Monoclinic Cd2Ti4SiC from first principles

This crystal was built from MgTi2C (R-3m) by replacing Mg by Cd, then making a 1 + 1 superlattice of C and Si (11-20) planes (on the ordered crystal's own axes).

We optimised the atoms and lattice with plane-wave r2SCAN in VASP, keeping the symmetry. For comparison we relaxed it with PBEsol (GPAW) and the machine-learned potential PET-OMAD-S.

Computing times, on virtual CPUs of a shared AMD EPYC server
Method | k-points | One run
r2SCAN (VASP) | 11×7×5 | not given
PBEsol (GPAW) | 11×7×5 | 2.2 min on 8 CPUs
LAK (VASP) | 11×7×5 | not given
TASK (VASP) | 11×7×5 | not given
PET-OMAD-S | n/a | under 1 s on 1 CPU
One run is the wall time to compute the 8-atom cell from scratch, at fixed geometry with those k-points, plus any analysis of its bands, orbitals and charges, which differs between methods.

The formation energy's elemental references include diamond-cubic C. Optical values are for the mean permittivity over polarisations, from direct transitions, broadened by 0.1 eV or more, and lack excitons, local fields and phonons. They have a k-mesh of their own (16×10×8), which can leave them a few per cent off. Free electrons have Gaussian fillings of 0.2 eV here, and an assumed damping of 0.1 eV. In tests on known metals, the reflectance of orange or red light was typically 5 points off, but up to 30 in coloured ones such as copper and gold. In tests on known crystals, the index and extinction at 193 nm were typically 0.1 off, and at times 0.6.

Property | r2SCAN | PBEsol | PET-OMAD-S
Formation energy (eV/atom) | −0.355 | −0.340 | −0.325
Volume per atom (Å³) | 17.11 | 16.52 | 16.60
Reflectance at 589 nm (%) | 52.5 | 52.3 | n/a
Refractive index at 589 nm | 2.93 | 2.81 | n/a
Extinction coefficient at 193 nm | 2.24 | 2.16 | n/a
Bulk modulus (GPa) | n/a | n/a | 84

It has no band gap in r2SCAN, and the states at the Fermi level are mainly Ti d. r2SCAN-L in the program VASP has no result, as it failed a test of convergence.

At 0 K, PET-OMAD-S finds it unstable, with imaginary vibration in a supercell of 64 atoms (down to 39i cm⁻¹).

The crystal is monoclinic (P2/m). Its primitive cell in extended XYZ format, in Å:
8
Lattice="0 0 -3.1698 1.2488 -5.8526 0 -7.3669 -0.0479 0" pbc="T T T"
Si -3.059 -2.95 0
C -3.683 -0.024 -1.585
Cd 0 0 0
Cd 0.624 -2.926 -1.585
Ti -1.471 -4.833 0
Ti -2.071 -1.375 -1.585
Ti -4.647 -1.068 0
Ti -4.047 -4.526 -1.585